Relaxed structures: PdPt

One point defect at a time was put into PdPt: Pd vacancy; Pt-on-Pd antisite; O interstitial. The perfect cell has 32 atoms. Its lattice was held, and the atoms relaxed.

PdPt (P4/mmm), relaxed in r2SCAN+D3(BJ)-ATM:
{"group": "P4/mmm", "cell": {"a": 2.763, "c": 3.919}, "sites": [["Pd", "1d", 0.5, 0.5, 0.5], ["Pt", "1a", 0, 0, 0]]}

A neutral Pd vacancy in PdPt (P4/mmm), 32-atom cell, relaxed in r2SCAN:
{"group": "I4/mmm", "cell": {"a": 7.83, "c": 15.719}, "sites": [["Pd", "2a", 0, 0, 0], ["Pd", "4c", 0, 0.5, 0], ["Pd", "4d", 0, 0.5, 0.25], ["Pd", "4e", 0, 0, 0.2458], ["Pd", "8f", 0.25, 0.25, 0.25], ["Pd", "8h", 0.241, 0.241, 0.5], ["Pt", "16n", 0, 0.2432, 0.3756], ["Pt", "16n", 0, 0.2535, 0.1229]]}

A neutral Pd vacancy in PdPt (P4/mmm), 32-atom cell, relaxed in PBEsol:
{"group": "I4/mmm", "cell": {"a": 7.79, "c": 15.554}, "sites": [["Pd", "2a", 0, 0, 0], ["Pd", "4c", 0, 0.5, 0], ["Pd", "4d", 0, 0.5, 0.25], ["Pd", "4e", 0, 0, 0.2471], ["Pd", "8f", 0.25, 0.25, 0.25], ["Pd", "8h", 0.2423, 0.2423, 0.5], ["Pt", "16n", 0, 0.244, 0.3759], ["Pt", "16n", 0, 0.2527, 0.1233]]}

A neutral Pd vacancy in PdPt (P4/mmm), 32-atom cell, relaxed in r2SCAN+D3(BJ)-ATM:
{"group": "I4/mmm", "cell": {"a": 7.814, "c": 15.677}, "sites": [["Pd", "2a", 0, 0, 0], ["Pd", "4c", 0, 0.5, 0], ["Pd", "4d", 0, 0.5, 0.25], ["Pd", "4e", 0, 0, 0.246], ["Pd", "8f", 0.25, 0.25, 0.25], ["Pd", "8h", 0.2411, 0.2411, 0.5], ["Pt", "16n", 0, 0.2433, 0.3757], ["Pt", "16n", 0, 0.2533, 0.123]]}

A neutral Pt-on-Pd antisite in PdPt (P4/mmm), 32-atom cell, relaxed in r2SCAN:
{"group": "I4/mmm", "cell": {"a": 7.83, "c": 15.719}, "sites": [["Pd", "2a", 0, 0, 0], ["Pd", "4c", 0, 0.5, 0], ["Pd", "4d", 0, 0.5, 0.25], ["Pd", "4e", 0, 0, 0.2506], ["Pd", "8f", 0.25, 0.25, 0.25], ["Pd", "8h", 0.249, 0.249, 0], ["Pt", "2b", 0, 0, 0.5], ["Pt", "16n", 0, 0.2494, 0.1254], ["Pt", "16n", 0, 0.2504, 0.3754]]}

A neutral Pt-on-Pd antisite in PdPt (P4/mmm), 32-atom cell, relaxed in PBEsol:
{"group": "I4/mmm", "cell": {"a": 7.79, "c": 15.554}, "sites": [["Pd", "2a", 0, 0, 0], ["Pd", "4c", 0, 0.5, 0], ["Pd", "4d", 0, 0.5, 0.25], ["Pd", "4e", 0, 0, 0.2503], ["Pd", "8f", 0.25, 0.25, 0.25], ["Pd", "8h", 0.2493, 0.2493, 0], ["Pt", "2b", 0, 0, 0.5], ["Pt", "16n", 0, 0.2495, 0.1253], ["Pt", "16n", 0, 0.2504, 0.3752]]}

A neutral Pt-on-Pd antisite in PdPt (P4/mmm), 32-atom cell, relaxed in r2SCAN+D3(BJ)-ATM:
{"group": "I4/mmm", "cell": {"a": 7.814, "c": 15.677}, "sites": [["Pd", "2a", 0, 0, 0], ["Pd", "4c", 0, 0.5, 0], ["Pd", "4d", 0, 0.5, 0.25], ["Pd", "4e", 0, 0, 0.2506], ["Pd", "8f", 0.25, 0.25, 0.25], ["Pd", "8h", 0.249, 0.249, 0], ["Pt", "2b", 0, 0, 0.5], ["Pt", "16n", 0, 0.2494, 0.1254], ["Pt", "16n", 0, 0.2504, 0.3754]]}

A neutral O interstitial in PdPt (P4/mmm), 32-atom cell, relaxed in r2SCAN:
{"group": "Fmm2", "cell": {"a": 11.074, "b": 11.074, "c": 15.719}, "sites": [["O", "4a", 0, 0, 0.1819], ["Pd", "8c", 0, 0.1199, 0.7499], ["Pd", "8c", 0, 0.1239, 0.0007], ["Pd", "8c", 0, 0.1262, 0.4966], ["Pd", "8c", 0, 0.1418, 0.2581], ["Pd", "16e", 0.2446, 0.1266, 0.4957], ["Pd", "16e", 0.25, 0.1253, 0.2482], ["Pt", "8d", 0.119, 0, 0.6217], ["Pt", "8d", 0.1243, 0, 0.3721], ["Pt", "8d", 0.1261, 0, 0.8748], ["Pt", "8d", 0.1463, 0, 0.1132], ["Pt", "16e", 0.1254, 0.249, 0.6239], ["Pt", "16e", 0.1262, 0.2441, 0.8759]]}

A neutral O interstitial in PdPt (P4/mmm), 32-atom cell, relaxed in PBEsol:
{"group": "Fmm2", "cell": {"a": 11.016, "b": 11.016, "c": 15.554}, "sites": [["O", "4a", 0, 0, 0.1825], ["Pd", "8c", 0, 0.1199, 0.7498], ["Pd", "8c", 0, 0.1238, 0.0005], ["Pd", "8c", 0, 0.1263, 0.4968], ["Pd", "8c", 0, 0.1422, 0.2579], ["Pd", "16e", 0.2446, 0.1266, 0.4958], ["Pd", "16e", 0.25, 0.1253, 0.2482], ["Pt", "8d", 0.1192, 0, 0.6217], ["Pt", "8d", 0.1241, 0, 0.3721], ["Pt", "8d", 0.1262, 0, 0.8748], ["Pt", "8d", 0.146, 0, 0.1133], ["Pt", "16e", 0.1253, 0.2494, 0.6238], ["Pt", "16e", 0.1262, 0.2443, 0.8759]]}

A neutral O interstitial in PdPt (P4/mmm), 32-atom cell, relaxed in r2SCAN+D3(BJ)-ATM:
{"group": "Fmm2", "cell": {"a": 11.051, "b": 11.051, "c": 15.677}, "sites": [["O", "4a", 0, 0, 0.1819], ["Pd", "8c", 0, 0.1199, 0.7498], ["Pd", "8c", 0, 0.1239, 0.0007], ["Pd", "8c", 0, 0.1262, 0.4966], ["Pd", "8c", 0, 0.1419, 0.2581], ["Pd", "16e", 0.2446, 0.1266, 0.4957], ["Pd", "16e", 0.25, 0.1253, 0.2482], ["Pt", "8d", 0.119, 0, 0.6217], ["Pt", "8d", 0.1243, 0, 0.3721], ["Pt", "8d", 0.1261, 0, 0.8748], ["Pt", "8d", 0.1463, 0, 0.1132], ["Pt", "16e", 0.1253, 0.2491, 0.6239], ["Pt", "16e", 0.1262, 0.2442, 0.8759]]}
